Relaxed structures: SrCaO4

In SrCaO4, every O atom was replaced by S or Se. Each began in the structure of SrCaO4, and the atoms and the lattice relaxed within its symmetry.

SrCaO4 (C2/m), relaxed in r2SCAN (VASP):
{"group": "C2/m", "cell": {"a": 6.164, "b": 4.787, "c": 5.63, "beta": 92.47}, "sites": [["Ca", "2d", 0, 0.5, 0.5], ["O", "4i", 0.0875, 0.5, 0.911], ["O", "4i", 0.1099, 0, 0.4487], ["Sr", "2a", 0, 0, 0]]}

SrCaO4 (C2/m), relaxed in PBEsol (VASP):
{"group": "C2/m", "cell": {"a": 6.066, "b": 4.756, "c": 5.669, "beta": 92.22}, "sites": [["Ca", "2d", 0, 0.5, 0.5], ["O", "4i", 0.0852, 0.5, 0.9086], ["O", "4i", 0.1072, 0, 0.4413], ["Sr", "2a", 0, 0, 0]]}

SrCaS4 (C2/m), unstable to distortion according to a learned potential, relaxed in PBEsol (VASP):
{"group": "C2/m", "cell": {"a": 7.272, "b": 5.542, "c": 7.183, "beta": 91.68}, "sites": [["Ca", "2d", 0, 0.5, 0.5], ["S", "4i", 0.1014, 0.5, 0.1087], ["S", "4i", 0.1105, 0, 0.5983], ["Sr", "2a", 0, 0, 0]]}
